Relaxed structures: AlN

Films of AlN with (110) faces were cut to different thicknesses. Each has the bulk's composition, and bare surfaces. The in-plane lattice was held at the bulk's, and all atoms relaxed.

The (110) surface of AlN (Fm-3m), 4.3 Å film, relaxed in PBEsol (Quantum ESPRESSO):
6
Lattice="2.8592 0 0 0 4.0436 0 0 0 15.8601" pbc="T T F"
N 1.43 0 6.532
Al 1.43 2.022 6.574
Al 0 0 7.93
N 0 2.022 7.93
N 1.43 0 9.328
Al 1.43 2.022 9.286

The (110) surface of AlN (Fm-3m), 7.2 Å film, relaxed in PBEsol (Quantum ESPRESSO):
10
Lattice="2.8592 0 0 0 4.0436 0 0 0 18.7203" pbc="T T F"
N 1.43 0 6.541
Al 1.43 2.022 6.615
Al 0 0 7.859
N 0 2.022 7.92
N 1.43 0 9.36
Al 1.43 2.022 9.36
N 0 2.022 10.8
Al 0 0 10.861
Al 1.43 2.022 12.106
N 1.43 0 12.179

The (110) surface of AlN (Fm-3m), 8.6 Å film, relaxed in PBEsol (Quantum ESPRESSO):
12
Lattice="2.8592 0 0 0 4.0436 0 0 0 20.1503" pbc="T T F"
N 1.43 0 6.54
Al 1.43 2.022 6.628
Al 0 0 7.834
N 0 2.022 7.916
N 1.43 0 9.371
Al 1.43 2.022 9.408
Al 0 0 10.743
N 0 2.022 10.779
N 1.43 0 12.234
Al 1.43 2.022 12.316
Al 0 0 13.522
N 0 2.022 13.611
